Relaxed structures: WMoO6

A uniaxial stress strained a sheet of WMoO6 in its plane, at right angles to a shortest lattice vector. Positive strain is tensile. The atoms and the rest of the lattice relaxed, so that the only stress is the imposed one.

A sheet of WMoO6, -2% uniaxial strain in its plane, at right angles to a shortest lattice vector, relaxed in PBE (VASP):
8
Lattice="0 3.742 0 -3.773 0 0 0 0 19.3216" pbc="T T F"
O -3.698 1.871 6.418
Mo -3.628 1.871 8.095
O -1.861 1.871 8.398
O -0.035 0 8.618
O -0.011 1.871 10.667
O -1.934 0 10.89
W -0.085 0 11.197
O -0.066 0 12.903

A sheet of WMoO6, -1% uniaxial strain in its plane, at right angles to a shortest lattice vector, relaxed in PBE (VASP):
8
Lattice="0 3.7327 0 -3.8115 0 0 0 0 19.3216" pbc="T T F"
O -3.724 1.866 6.43
Mo -3.631 1.866 8.106
O -1.87 1.866 8.381
O -0.03 0 8.639
O -0.006 1.866 10.647
O -1.964 0 10.907
W -0.126 0 11.186
O -0.084 0 12.891

A sheet of WMoO6, +1% uniaxial strain in its plane, at right angles to a shortest lattice vector, relaxed in PBE (VASP):
8
Lattice="0 3.7165 0 -3.8885 0 0 0 0 19.3216" pbc="T T F"
O -3.783 1.858 6.451
Mo -3.648 1.858 8.125
O -1.896 1.858 8.357
O -0.018 0 8.67
O -0.001 1.858 10.619
O -2.013 0 10.927
W -0.197 0 11.167
O -0.109 0 12.871

A sheet of WMoO6, +2% uniaxial strain in its plane, at right angles to a shortest lattice vector, relaxed in PBE (VASP):
8
Lattice="0 3.71 0 -3.927 0 0 0 0 19.3216" pbc="T T F"
O -3.815 1.855 6.461
Mo -3.661 1.855 8.134
O -1.912 1.855 8.35
O -0.013 0 8.682
O -0.002 1.855 10.607
O -2.034 0 10.932
W -0.227 0 11.158
O -0.117 0 12.861

A sheet of WMoO6, +2% uniaxial strain in its plane, at right angles to a shortest lattice vector, other dimensions held, relaxed in PBE (VASP):
8
Lattice="0 3.7242 0 -3.927 0 0 0 0 19.3216" pbc="T T F"
O -3.816 1.862 6.471
Mo -3.661 1.862 8.144
O -1.912 1.862 8.358
O -0.009 0 8.684
O -0.005 1.862 10.606
O -2.034 0 10.923
W -0.227 0 11.149
O -0.116 0 12.852
